Sc6In4GaSn (I4/mmm)

This crystal was derived from Sc3In2Al (P4/mmm) by replacing Al by Ga, then replacing 50% of the Ga by Sn in an ordered pattern.

How was it computed?
We optimised the atoms and lattice with plane-wave r2SCAN in our DFT code, keeping the symmetry. For comparison we relaxed it with the hybrid HSE06 (our DFT code), PBEsol (our DFT code) and the machine-learned potential PET-MAD-S 1.6.

Computing times, on virtual CPUs of a shared AMD EPYC server
Method | k-points | One run
r2SCAN (our DFT code) | 7×7×7 | 2.2 min on 1 CPU
PBEsol (our DFT code) | 7×7×7 | 68 s on 1 CPU
r2SCAN+D3(BJ)-ATM+SOC (our DFT code) | 7×7×7 | 2.5 min on 2 CPUs
TM (VASP) | 7×7×7 | not given
HSE06 (our DFT code) | 7×7×7 | 2.4 min on 16 CPUs
PET-MAD-S 1.6 | n/a | under 1 s on 1 CPU
One run is the wall time to compute the 12-atom cell from scratch, at fixed geometry with those k-points, plus any analysis of its bands, orbitals and charges, which differs between methods.

HSE06 tends to make a metal's bands too wide and its moments too large, so a GGA is often nearer to measurement. The density of states is a broadened average over interpolated bands, and can be 20% or more from the value at the Fermi level itself.

Where are the atoms?
The crystal is tetragonal (I4/mmm). Its primitive cell in extended XYZ format, in Å:
12
Lattice="-3.1983 3.1983 0 -3.1983 -3.1983 0 3.1983 0 12.7362" pbc="T T T"
Sn -1.599 -1.599 6.368
Ga -1.599 1.599 6.368
Sc 0 0 0
Sc -3.198 0 0
Sc 0 0 4.347
Sc -3.198 0 4.347
Sc 0 0 8.39
Sc -3.198 0 8.39
In -1.599 -1.599 2.164
In -1.599 1.599 2.163
In -1.599 -1.599 10.572
In -1.599 1.599 10.573

What does the calculation predict?
Property | r2SCAN | HSE06 | PBEsol | PET-MAD-S 1.6
Formation energy (eV/atom) | −0.562 | −0.530 | −0.538 | −0.565
Volume per atom (Å³) | 21.71 | 21.81 | 21.03 | 21.62
Bulk modulus (GPa) | n/a | n/a | 75 | 60
Density of states within 0.4 eV of E_F (states/eV per atom) | 0.85 | 0.68 | 0.91 | n/a
Shear modulus (GPa) | n/a | n/a | 41 | 37
Debye temperature from elasticity (K) | n/a | n/a | 311 | 297

It has no band gap in r2SCAN, and the states at the Fermi level are mainly Sc d. It has none in HSE06 either.

What is known of its stability?
At 0 K, r2SCAN finds no imaginary vibration at the zone centre.